Hexagonal TaAu2Al from first principles

TaAu2Al was built from ZrAu2Al (P63/mmc) by replacing Zr by Ta.

The geometry is from r2SCAN (our DFT code, 500 eV cutoff) under symmetry constraints. Values from the hybrid HSE06 (our DFT code), PBEsol (our DFT code) and r2SCAN+SOC (our DFT code) follow a separate relaxation.

Computing times, on virtual CPUs of a shared AMD EPYC server
Method | k-points | One run
r2SCAN (our DFT code) | 10×10×4 | 56 s on 1 CPU
r2SCAN (VASP) | 10×10×4 | not given
PBEsol (our DFT code) | 10×10×4 | 31 s on 1 CPU
r2SCAN+SOC (our DFT code) | 10×10×4 | 58 s on 2 CPUs
HSE06 (our DFT code) | 8×8×3 | 41 s on 4 CPUs
HSEsol (our DFT code) | 8×8×3 | 40 s on 4 CPUs
One run is the wall time to compute the 8-atom cell from scratch, at fixed geometry with those k-points, plus any analysis of its bands, orbitals and charges, which differs between methods.

A machine-learned potential finds that this structure, once disturbed, distorts and gains at least 53 meV per atom. HSE06 tends to make a metal's bands too wide and its moments too large, so a GGA is often nearer to measurement. The density of states is a broadened average over interpolated bands, and can be 20% or more from the value at the Fermi level itself.

The crystal is hexagonal, P63/mmc (No. 194), with a = 4.351 Å, c = 8.537 Å. Its sites are Al 2a (0, 0, 0); Ta 2c (1/3, 2/3, 1/4); Au 4f (2/3, 1/3, 0.092).

At 0 K, PBEsol finds no imaginary vibration at the zone centre, though the machine-learned potential PET-OMat-S finds it unstable, with imaginary vibration at the zone centre (down to 47i cm⁻¹).

Formation energy (eV/atom): r2SCAN gives −0.010, HSE06 gives −0.011, PBEsol gives −0.048, r2SCAN+SOC gives −0.051
Volume per atom (Å³): r2SCAN gives 17.50, HSE06 gives 17.45, PBEsol gives 17.26, r2SCAN+SOC gives 17.41
Bulk modulus (GPa): PBEsol gives 180
Density of states at E_F (states/eV per atom): r2SCAN gives 0.46, HSE06 gives 0.29, PBEsol gives 0.46, r2SCAN+SOC gives 0.50
Shear modulus (GPa): PBEsol gives 39
Debye temperature from elasticity (K): PBEsol gives 214
Highest phonon at Γ (cm⁻¹): PBEsol gives 303

It has no band gap in r2SCAN, and the states at the Fermi level are mainly Ta d. It has none in HSE06 or HSEsol either. The force field EAM disagrees on the bulk modulus, giving 107 GPa. VdW-DF2 in the program VASP disagrees on the volume per atom, giving 19.39 Å³.